RbTaBr3 (P63/mmc)

This crystal was built from RbVBr3 (P63/mmc) by replacing V by Ta.

Structure relaxed by r2SCAN in the program VASP. Relaxed separately: PBEsol (VASP) and the machine-learned potential PET-OMat-S.

Computing times, on virtual CPUs of a shared Intel Xeon server
Method | k-points | One run
r2SCAN (VASP) | 5×5×5 | not given
r2SCAN (GPAW) | 5×5×5 | 1.8 min on 8 CPUs
PBEsol (VASP) | 5×5×5 | not given
rSCAN (Quantum ESPRESSO) | 5×5×5 | not given
HSE06 (VASP) | 3×3×3 | not given
PET-OMat-S | n/a | under 1 s on 1 CPU
One run is the wall time to compute the 10-atom cell from scratch, at fixed geometry with those k-points, plus any analysis of its bands, orbitals and charges, which differs between methods.

The cell's proportions changed by 32% as it relaxed. A machine-learned potential finds that this structure, once disturbed, distorts and gains at least 33 meV per atom. The formation energy's elemental references include the Br2 molecule. The density of states is a broadened average over interpolated bands, and can be 20% or more from the value at the Fermi level itself. A review of the runs doubts the band gap and density of states, as a missing or small moment may come from starting with too little spin, or none.

Hexagonal, P63/mmc (No. 194), with a = 8.117 Å, c = 5.284 Å
Ta 2a (0, 0, 0)
Br 6h (0.1704, 0.3408, 1/4)
Rb 2d (2/3, 1/3, 1/4)

Formation energy (eV/atom): r2SCAN gives −1.199, PBEsol gives −1.068, PET-OMat-S gives −1.019
Volume per atom (Å³): r2SCAN gives 30.15, PBEsol gives 29.02, PET-OMat-S gives 31.60
Bulk modulus (GPa): PET-OMat-S gives 16
Density of states at E_F (states/eV per atom): r2SCAN gives 0.05, PBEsol gives 0.08

It has no band gap in r2SCAN, and the states at the Fermi level are mainly Ta d. With 7×7×7 k-points in place of 5×5×5, r2SCAN gives a density of states at E_F of 0.11 states/eV per atom.

At 0 K, PET-OMat-S finds it unstable, with imaginary vibration at the zone centre (down to 133i cm⁻¹).